Crystal record: Pd5In7 (I4mm)

Pd5In7 was built from Pd5Sn7 (I4mm) by replacing Sn by In.

We optimised the atoms and lattice with plane-wave r2SCAN, keeping the symmetry. For comparison we relaxed it with the hybrid HSE06, PBEsol and the machine-learned potential SevenNet-l3i5.

Computing times, on virtual CPUs of a shared Intel Xeon server
Method | k-points | One run
r2SCAN | 6×6×6 | 3.7 min on 1 CPU
PBEsol | 6×6×6 | 2 min on 1 CPU
HSE06 | 6×6×6 | 2.7 min on 12 CPUs
HSE03 | 6×6×6 | 2.4 min on 12 CPUs
SevenNet-l3i5 | n/a | under 1 s on 1 CPU
One run is the wall time to compute the 12-atom cell from scratch, at fixed geometry with those k-points, plus any analysis of its bands, orbitals and charges, which differs between methods.

HSE06 tends to make a metal's bands too wide and its moments too large, so a GGA is often nearer to measurement. The density of states is a broadened average over interpolated bands, and can be 20% or more from the value at the Fermi level itself.

Property | r2SCAN | HSE06 | PBEsol | SevenNet-l3i5
Formation energy (eV/atom) | −0.511 | −0.601 | −0.455 | −0.459
Volume per atom (Å³) | 20.49 | 20.54 | 20.06 | 21.33
Bulk modulus (GPa) | n/a | n/a | 102 | 87
Density of states within 0.4 eV of E_F (states/eV per atom) | 0.34 | 0.30 | 0.36 | n/a
Highest phonon at Γ (cm⁻¹) | 199 | n/a | 208 | 184

It has no band gap in r2SCAN, and the states at the Fermi level are mainly In p and Pd d. It has none in HSE06 or HSE03 either.

At 0 K, r2SCAN finds no imaginary vibration at the zone centre.

The crystal is tetragonal (I4mm). Its primitive cell in POSCAR format:
Pd5In7
1.0
-4.3874 -3.1938 4.3874
4.3874 -3.1938 -4.3874
4.3874 3.1938 4.3874
Pd In
5 7
Direct
0.97 0.97 0
0.9042 0.6638 0.2403
0.6638 0.9042 0.2403
0.4235 0.6638 0.7597
0.6638 0.4235 0.7597
0.3794 0.3794 0
0.9125 0.4125 0.5
0.4125 0.9125 0.5
0.2034 0.2034 0.4344
0.769 0.2034 0
0.769 0.769 0.5656
0.2034 0.769 0